Relaxed structures: MnCl2

One point defect at a time was put into MnCl2: Mn vacancy; Cu interstitial. The perfect cell has 24 atoms. Its lattice was held, and the atoms relaxed.

MnCl2 (Ccce), spin-polarized, relaxed in PBE+D3(BJ) (GPAW):
{"group": "Ccce", "origin": 2, "cell": {"a": 5.329, "b": 5.338, "c": 10.516}, "sites": [["Cl", "8h", 0.25, 0, 0.381], ["Mn", "4b", 0, 0.25, 0.75]]}

A neutral Mn vacancy in MnCl2 (Ccce), 24-atom cell, spin-polarized, relaxed in PBE+D3(BJ) (GPAW):
23
Lattice="-0.0059 7.5427 0 7.5427 -0.0059 0 -3.7684 -3.7684 -10.5157" pbc="T T T"
Mn -0.005 3.771 -10.469
Cl 1.926 -0.21 -9.171
Cl -1.935 0.206 -9.172
Cl 1.647 3.493 -9.13
Cl -1.66 4.044 -9.131
Cl 3.793 -1.892 -6.67
Cl 3.745 1.876 -6.67
Cl 0.034 -1.843 -6.603
Cl -0.041 1.835 -6.604
Mn -1.877 -1.846 -5.269
Mn 1.871 1.836 -5.272
Mn 5.603 1.882 -5.254
Mn 1.928 5.645 -5.254
Cl 1.89 -0.027 -3.857
Cl 5.648 0.011 -3.855
Cl 1.924 3.734 -3.92
Cl 5.605 3.792 -3.919
Cl -0.271 2.112 -1.384
Cl 0.255 5.422 -1.388
Cl 3.564 1.835 -1.349
Cl 3.966 5.698 -1.347
Mn -0.008 3.769 -0.048
Mn 3.765 3.766 -0.001
